Relaxed structures: SrCuBi

Films of SrCuBi with (11-20) faces were cut to different thicknesses. Each has the bulk's composition, and bare surfaces. Indices refer to the conventional cell of the ordered crystal (R3m). The in-plane lattice was held at the bulk's, and all atoms relaxed.

SrCuBi (R3m), relaxed in PBEsol:
{"group": "R3m", "cell": {"a": 4.573, "c": 27.331}, "sites": [["Bi", "3a", 0, 0, 0.4148], ["Bi", "3a", 0, 0, 0.5862], ["Cu", "3a", 0, 0, 0.2475], ["Cu", "3a", 0, 0, 0.7284], ["Sr", "3a", 0, 0, 0.8369], ["Sr", "3a", 0, 0, 0.9998]]}

The (11-20) surface of SrCuBi (R3m), 4.6 Å film, relaxed in r2SCAN:
12
Lattice="9.6506 0.0242 0 -2.2267 7.678 0 0 0 15.2868" pbc="T T F"
Sr 8.416 3.944 5.686
Bi 7.249 0.73 6.556
Bi -0.064 7.134 6.557
Cu 0.245 1.328 7.028
Cu 6.941 6.536 7.027
Sr 4.15 2.012 7.642
Sr 3.037 5.851 7.645
Cu 8.055 2.697 8.26
Cu -0.868 5.167 8.259
Bi 1.05 3.295 8.73
Bi 6.136 4.569 8.731
Sr 9.529 0.105 9.601

The (11-20) surface of SrCuBi (R3m), 4.6 Å film, relaxed in PBEsol:
12
Lattice="9.485 0.0019 0 -2.206 7.6068 0 0 0 15.2868" pbc="T T F"
Sr 8.265 3.886 5.703
Bi 7.121 0.699 6.538
Bi -0.077 7.07 6.541
Cu 0.25 1.33 7.025
Cu 6.793 6.438 7.027
Sr 4.075 1.984 7.64
Sr 2.972 5.788 7.647
Cu 7.896 2.635 8.26
Cu -0.853 5.134 8.261
Bi 1.026 3.266 8.746
Bi 6.018 4.503 8.749
Sr 9.368 0.083 9.584

The (11-20) surface of SrCuBi (R3m), 6.9 Å film, relaxed in r2SCAN:
18
Lattice="9.6506 0.0242 0 -2.2267 7.678 0 0 0 17.5736" pbc="T T F"
Bi 7.247 0.838 6.289
Bi 0.213 6.998 6.309
Sr 4.193 2.203 6.597
Sr -1.08 3.929 6.585
Cu 1.271 1.583 6.888
Cu 5.469 6.051 6.889
Cu 6.728 1.682 8.787
Bi 1.465 3.434 8.787
Bi 5.922 4.28 8.787
Cu 0.207 5.936 8.787
Sr 3.061 6.53 8.787
Sr 7.278 7.618 8.787
Cu 1.271 1.583 10.686
Cu 5.469 6.051 10.684
Sr 4.193 2.203 10.976
Sr -1.08 3.929 10.988
Bi 7.247 0.838 11.285
Bi 0.213 6.998 11.265

The (11-20) surface of SrCuBi (R3m), 6.9 Å film, relaxed in PBEsol:
18
Lattice="9.485 0.0019 0 -2.206 7.6068 0 0 0 17.5736" pbc="T T F"
Bi 7.334 0.873 6.268
Bi 0.259 6.98 6.368
Sr -1.081 3.999 6.557
Cu 0.778 1.459 6.653
Sr 4.008 2.22 6.696
Cu 5.45 5.991 6.871
Cu 6.789 1.675 8.787
Bi 1.368 3.22 8.787
Bi 5.824 4.213 8.787
Cu 0.287 5.756 8.787
Sr 3.074 6.469 8.787
Sr 7.265 7.45 8.787
Cu 5.45 5.991 10.702
Cu 0.778 1.459 10.92
Sr 4.008 2.22 10.878
Sr -1.081 3.999 11.017
Bi 0.259 6.98 11.206
Bi 7.334 0.873 11.305

The (11-20) surface of SrCuBi (R3m), 9.1 Å film, relaxed in r2SCAN:
24
Lattice="9.6506 0.0242 0 -2.2267 7.678 0 0 0 19.8604" pbc="T T F"
Bi 7.478 0.892 6.277
Sr -1.124 4.048 6.533
Bi 0.226 7.05 6.471
Cu 0.71 1.418 6.669
Sr 4.059 2.237 6.749
Cu 5.682 6.127 6.874
Bi 1.431 3.244 8.626
Sr 3.124 6.449 8.567
Cu 6.748 1.802 8.683
Bi 5.916 4.38 8.772
Cu 0.304 5.74 8.838
Sr -2.206 7.614 9.004
Sr -1.093 3.775 10.856
Cu 1.417 1.901 11.023
Bi 7.03 0.541 11.088
Cu 5.635 5.641 11.177
Bi 0.318 7.083 11.234
Sr 4.237 2.61 11.293
Cu 6.795 2.288 12.987
Sr 2.946 6.076 13.111
Cu -0.404 5.257 13.191
Sr -0.01 0.209 13.327
Bi 1.34 3.211 13.39
Bi 6.364 4.731 13.584

The (11-20) surface of SrCuBi (R3m), 9.1 Å film, relaxed in PBEsol:
24
Lattice="9.485 0.0019 0 -2.206 7.6068 0 0 0 19.8604" pbc="T T F"
Bi 7.354 0.862 6.274
Bi 0.189 6.986 6.499
Sr -1.125 4.009 6.56
Cu 0.656 1.416 6.688
Sr 3.991 2.215 6.785
Cu 5.612 6.045 6.885
Bi 1.407 3.204 8.64
Sr 3.061 6.386 8.569
Cu 6.652 1.77 8.68
Bi 5.806 4.319 8.795
Cu 0.262 5.669 8.844
Sr 7.296 7.541 9.013
Sr 8.399 3.737 10.847
Cu 1.365 1.866 11.017
Bi 6.909 0.516 11.066
Cu 5.549 5.573 11.181
Bi 0.304 7.008 11.22
Sr 4.164 2.583 11.291
Cu 6.715 2.242 12.975
Sr 2.888 6.018 13.075
Cu -0.447 5.22 13.173
Sr -0.022 0.205 13.3
Bi 1.292 3.183 13.361
Bi 6.251 4.665 13.586
